Relaxed structures: Sr2LuBiO6

In Sr2LuBiO6, one Lu atom in 4 was replaced by Y or Hf. All runs used one cell of 40 atoms, in which the atoms and the lattice relaxed.

Sr2LuBiO6 (P21/c), relaxed in r2SCAN:
{"group": "P2_1/c", "cell": {"a": 5.858, "b": 5.949, "c": 10.174, "beta": 125.07}, "sites": [["Bi", "2d", 0.5, 0, 0.5], ["Lu", "2a", 0, 0, 0], ["O", "4e", 0.1696, 0.0271, 0.2556], ["O", "4e", 0.2588, 0.7045, 0.0449], ["O", "4e", 0.3444, 0.2141, 0.0463], ["Sr", "4e", 0.2598, 0.0402, 0.75]]}

Sr2LuBiO6 (P21/c), relaxed in r2SCAN+D3(BJ):
{"group": "P2_1/c", "cell": {"a": 5.84, "b": 5.93, "c": 10.142, "beta": 125.08}, "sites": [["Bi", "2d", 0.5, 0, 0.5], ["Lu", "2a", 0, 0, 0], ["O", "4e", 0.1691, 0.0269, 0.2555], ["O", "4e", 0.2583, 0.704, 0.0451], ["O", "4e", 0.345, 0.2135, 0.0463], ["Sr", "4e", 0.2597, 0.0404, 0.7501]]}

Y substituting for Lu in Sr2LuBiO6 (P21/c), 1 in 4, relaxed in r2SCAN:
{"group": "P-1", "cell": {"a": 8.365, "b": 8.366, "c": 10.191, "alpha": 113.77, "beta": 113.74, "gamma": 90.93}, "sites": [["Bi", "1b", 0, 0, 0.5], ["Bi", "1h", 0.5, 0.5, 0.5], ["Bi", "2i", 0.2497, 0.7504, 0.9995], ["Lu", "1g", 0, 0.5, 0.5], ["Lu", "2i", 0.2503, 0.2498, 0.9995], ["O", "2i", 0.0199, 0.2232, 0.4555], ["O", "2i", 0.0266, 0.7314, 0.0438], ["O", "2i", 0.0984, 0.5721, 0.7553], ["O", "2i", 0.1812, 0.151, 0.7443], ["O", "2i", 0.1846, 0.9701, 0.9517], ["O", "2i", 0.2161, 0.9312, 0.4504], ["O", "2i", 0.2785, 0.5662, 0.5448], ["O", "2i", 0.3141, 0.5295, 0.0456], ["O", "2i", 0.3217, 0.3477, 0.2552], ["O", "2i", 0.4005, 0.9306, 0.2412], ["O", "2i", 0.4721, 0.7666, 0.9536], ["O", "2i", 0.4805, 0.2808, 0.5469], ["Sr", "2i", 0.139, 0.101, 0.2492], ["Sr", "2i", 0.1485, 0.6069, 0.2481], ["Sr", "2i", 0.3483, 0.889, 0.7501], ["Sr", "2i", 0.3596, 0.4023, 0.7514], ["Y", "1f", 0.5, 0, 0.5]]}

Y substituting for Lu in Sr2LuBiO6 (P21/c), 1 in 4, relaxed in PBEsol:
{"group": "P-1", "cell": {"a": 8.337, "b": 8.338, "c": 10.149, "alpha": 113.71, "beta": 113.68, "gamma": 91.09}, "sites": [["Bi", "1b", 0, 0, 0.5], ["Bi", "1h", 0.5, 0.5, 0.5], ["Bi", "2i", 0.2498, 0.7504, 0.9995], ["Lu", "1g", 0, 0.5, 0.5], ["Lu", "2i", 0.2503, 0.2498, 0.9996], ["O", "2i", 0.0196, 0.223, 0.4531], ["O", "2i", 0.0266, 0.7312, 0.0461], ["O", "2i", 0.0974, 0.5681, 0.7545], ["O", "2i", 0.1824, 0.9698, 0.9494], ["O", "2i", 0.185, 0.1522, 0.7451], ["O", "2i", 0.216, 0.9293, 0.4482], ["O", "2i", 0.2789, 0.5683, 0.5472], ["O", "2i", 0.3166, 0.5297, 0.048], ["O", "2i", 0.3176, 0.3467, 0.2544], ["O", "2i", 0.4016, 0.9345, 0.2422], ["O", "2i", 0.472, 0.7666, 0.9512], ["O", "2i", 0.4807, 0.2807, 0.5491], ["Sr", "2i", 0.1397, 0.0991, 0.2493], ["Sr", "2i", 0.1503, 0.6064, 0.2482], ["Sr", "2i", 0.3466, 0.8897, 0.7501], ["Sr", "2i", 0.359, 0.4039, 0.7512], ["Y", "1f", 0.5, 0, 0.5]]}

Y substituting for Lu in Sr2LuBiO6 (P21/c), 1 in 4, relaxed in r2SCAN+D3(BJ):
{"group": "P-1", "cell": {"a": 8.338, "b": 8.339, "c": 10.159, "alpha": 113.77, "beta": 113.74, "gamma": 90.93}, "sites": [["Bi", "1b", 0, 0, 0.5], ["Bi", "1h", 0.5, 0.5, 0.5], ["Bi", "2i", 0.2497, 0.7504, 0.9995], ["Lu", "1g", 0, 0.5, 0.5], ["Lu", "2i", 0.2503, 0.2498, 0.9995], ["O", "2i", 0.0204, 0.2232, 0.4554], ["O", "2i", 0.0266, 0.731, 0.0441], ["O", "2i", 0.0981, 0.572, 0.7553], ["O", "2i", 0.1814, 0.1513, 0.7443], ["O", "2i", 0.184, 0.9701, 0.9516], ["O", "2i", 0.2161, 0.9306, 0.4503], ["O", "2i", 0.2785, 0.5668, 0.5449], ["O", "2i", 0.3147, 0.5295, 0.0458], ["O", "2i", 0.3215, 0.3474, 0.2551], ["O", "2i", 0.4009, 0.9309, 0.2413], ["O", "2i", 0.4721, 0.767, 0.9534], ["O", "2i", 0.4801, 0.2808, 0.5471], ["Sr", "2i", 0.1392, 0.1008, 0.2492], ["Sr", "2i", 0.1487, 0.6067, 0.2481], ["Sr", "2i", 0.3482, 0.8892, 0.7501], ["Sr", "2i", 0.3594, 0.4024, 0.7514], ["Y", "1f", 0.5, 0, 0.5]]}

Hf substituting for Lu in Sr2LuBiO6 (P21/c), 1 in 4, relaxed in r2SCAN:
{"group": "P-1", "cell": {"a": 8.351, "b": 8.359, "c": 10.18, "alpha": 113.77, "beta": 113.75, "gamma": 90.91}, "sites": [["Bi", "1b", 0, 0, 0.5], ["Bi", "1h", 0.5, 0.5, 0.5], ["Bi", "2i", 0.2503, 0.7504, 0.0028], ["Hf", "1f", 0.5, 0, 0.5], ["Lu", "1g", 0, 0.5, 0.5], ["Lu", "2i", 0.2474, 0.2501, 0.9994], ["O", "2i", 0.0211, 0.2222, 0.457], ["O", "2i", 0.0341, 0.7391, 0.0561], ["O", "2i", 0.0968, 0.5732, 0.7581], ["O", "2i", 0.1734, 0.1507, 0.7422], ["O", "2i", 0.1872, 0.9704, 0.9559], ["O", "2i", 0.2335, 0.9371, 0.4606], ["O", "2i", 0.2747, 0.5695, 0.5535], ["O", "2i", 0.3077, 0.344, 0.2452], ["O", "2i", 0.3158, 0.5305, 0.0481], ["O", "2i", 0.4047, 0.9346, 0.2545], ["O", "2i", 0.4761, 0.7724, 0.9628], ["O", "2i", 0.4808, 0.2603, 0.5476], ["Sr", "2i", 0.14, 0.1024, 0.25], ["Sr", "2i", 0.1538, 0.6112, 0.2548], ["Sr", "2i", 0.351, 0.8906, 0.7524], ["Sr", "2i", 0.3581, 0.4005, 0.7488]]}

Hf substituting for Lu in Sr2LuBiO6 (P21/c), 1 in 4, relaxed in PBEsol:
{"group": "P-1", "cell": {"a": 8.328, "b": 8.33, "c": 10.14, "alpha": 113.72, "beta": 113.73, "gamma": 91.08}, "sites": [["Bi", "1b", 0, 0, 0.5], ["Bi", "1h", 0.5, 0.5, 0.5], ["Bi", "2i", 0.2503, 0.7496, 0.0018], ["Hf", "1f", 0.5, 0, 0.5], ["Lu", "1g", 0, 0.5, 0.5], ["Lu", "2i", 0.2494, 0.2509, 0.0005], ["O", "2i", 0.0186, 0.2242, 0.4506], ["O", "2i", 0.0313, 0.7372, 0.0546], ["O", "2i", 0.0968, 0.5662, 0.7562], ["O", "2i", 0.1833, 0.1554, 0.7486], ["O", "2i", 0.185, 0.9718, 0.956], ["O", "2i", 0.2354, 0.9347, 0.4562], ["O", "2i", 0.2781, 0.5698, 0.5527], ["O", "2i", 0.3108, 0.3466, 0.2505], ["O", "2i", 0.3189, 0.5319, 0.0533], ["O", "2i", 0.4074, 0.9362, 0.2554], ["O", "2i", 0.4738, 0.7708, 0.9563], ["O", "2i", 0.48, 0.2635, 0.5467], ["Sr", "2i", 0.1402, 0.0987, 0.2491], ["Sr", "2i", 0.1543, 0.6113, 0.2534], ["Sr", "2i", 0.3477, 0.8922, 0.7514], ["Sr", "2i", 0.3572, 0.4006, 0.7479]]}

Hf substituting for Lu in Sr2LuBiO6 (P21/c), 1 in 4, relaxed in r2SCAN+D3(BJ):
{"group": "P-1", "cell": {"a": 8.324, "b": 8.333, "c": 10.148, "alpha": 113.77, "beta": 113.75, "gamma": 90.91}, "sites": [["Bi", "1b", 0, 0, 0.5], ["Bi", "1h", 0.5, 0.5, 0.5], ["Bi", "2i", 0.2503, 0.7505, 0.0028], ["Hf", "1f", 0.5, 0, 0.5], ["Lu", "1g", 0, 0.5, 0.5], ["Lu", "2i", 0.2474, 0.2502, 0.9994], ["O", "2i", 0.0214, 0.2223, 0.4568], ["O", "2i", 0.034, 0.7385, 0.0562], ["O", "2i", 0.0965, 0.5731, 0.758], ["O", "2i", 0.1737, 0.1512, 0.7424], ["O", "2i", 0.1866, 0.9704, 0.9559], ["O", "2i", 0.2333, 0.9366, 0.4605], ["O", "2i", 0.2749, 0.5702, 0.5538], ["O", "2i", 0.3073, 0.3438, 0.2454], ["O", "2i", 0.3165, 0.5304, 0.0481], ["O", "2i", 0.4048, 0.9349, 0.2545], ["O", "2i", 0.476, 0.7727, 0.9626], ["O", "2i", 0.4803, 0.2606, 0.5479], ["Sr", "2i", 0.1399, 0.1022, 0.25], ["Sr", "2i", 0.1538, 0.6109, 0.2548], ["Sr", "2i", 0.3508, 0.8909, 0.7526], ["Sr", "2i", 0.358, 0.401, 0.749]]}
